Relaxed structures: La2Sb

In La2Sb, every La atom was replaced by Ti, Ce or Nd. Each began in the structure of La2Sb, and the atoms and the lattice relaxed within its symmetry.

Ti2Sb (I4/mmm), relaxed in PBE (VASP):
{"group": "I4/mmm", "cell": {"a": 3.92, "c": 14.849}, "sites": [["Sb", "4e", 0, 0, 0.1395], ["Ti", "4c", 0, 0.5, 0], ["Ti", "4e", 0, 0, 0.3275]]}

Ce2Sb (I4/mmm), spin-polarized, relaxed in PBE (VASP):
{"group": "I4/mmm", "cell": {"a": 4.469, "c": 17.654}, "sites": [["Ce", "4c", 0, 0.5, 0], ["Ce", "4e", 0, 0, 0.3236], ["Sb", "4e", 0, 0, 0.1374]]}
